Crystal record: ErEu4Rh6Al18 (F-43m)

The starting structure is that of Er5Rh6Sn18 (F-43m), with the Er on one of its sites replaced by Eu, and Sn replaced by Al.

VASP relaxed the atoms and the lattice in PBE+U, with PBE PAW potentials (Al, Rh_pv, Eu, Er_3), a 520 eV cutoff, Gaussian smearing of 0.1 eV, U = 6 eV on Eu f and 4×4×4 k-points along the computed cell's own vectors. The spins are collinear and spin–orbit coupling is left out, so no moment has an orbital part. An atom's moment is the part within a sphere round it, so the atoms' moments needn't add up to the cell's. In a test, a search of spin orders like the one below ended with antiparallel spins for three in four known antiferromagnets, and with parallel ones for seven in eight ferromagnets.

Computing times, on virtual CPUs of a shared Intel Xeon server
Method | k-points | Work | Runs | Total CPU time
PBE+U (VASP) | 4×4×4 | 1 cell of 29 atoms, relaxed | 5 | 29 h
A total includes any relaxation, mostly from another method's geometry, and further runs for band edges, spin states, other properties or references, whose cells and meshes can differ.

A machine-learned potential finds that the relaxed structure, once disturbed, distorts and gains about 77 meV per atom or more. The atoms moved far, or the cell changed much in shape, as it relaxed. So its bonds may not be those of the starting structure. The 4f electrons of Er are frozen in the core, as in Er³⁺, so no computed moment includes theirs. By Hund's rules the free ion has 9 μB, from spin and orbit together, and a crystal's field can lower that. The PBE+U formation energy is against the pure elements, each relaxed by the same method, and has no fitted corrections. In a test on known compounds, such values lay typically 0.05 eV per atom from measured enthalpies, and over 0.18 in one case of ten. It doesn't show whether the crystal is stable against other compounds.

Property | Method and value
Net spin moment of the 29-atom cell, without the 4f electrons of Er | PBE+U gives 29.35 μB
Formation energy | PBE+U gives −0.391 eV/atom
Volume | PBE+U gives 19.92 Å³ per atom

In PBE+U the state given has parallel spins, and no gap or one of under 0.1 eV. Its spins started with sizes of 7 μB on Eu. The crystal was first relaxed from a start with parallel spins, and two other patterns of signs were then tried at that geometry. The first state is the one given. The nearest other had antiparallel spins that don't cancel, with a net moment of 14.69 μB for this cell, and lay within 1 meV per atom of Eu of it, above or below. So small a difference leaves the true order open. The relaxation kept the symmetry of the atoms and their starting spins. Any distortions of under 0.02 Å were then averaged out.

The crystal is cubic, F-43m (No. 216), with a = 13.220 Å. These and the sites are of the conventional cell, and the computed one has 29 atoms.

Element | Site | Position | Spin moment in PBE+U, without the 4f electrons of Er (μB)
Al | 16e | 0.1315, 0.1315, 0.6315 | 0.00
Al | 4d | 1/4, 1/4, 3/4 | 0.00
Al | 48h | 0.0086, 0.1754, 0.8246 | 0.00
Al | 4c | 1/4, 1/4, 1/4 | 0.05
Rh | 24f | 0, 0, 0.2381 | 0.00
Eu | 16e | 0.1157, 0.1157, 0.3843 | 6.72
Er | 4a | 0, 0, 0 | 0.05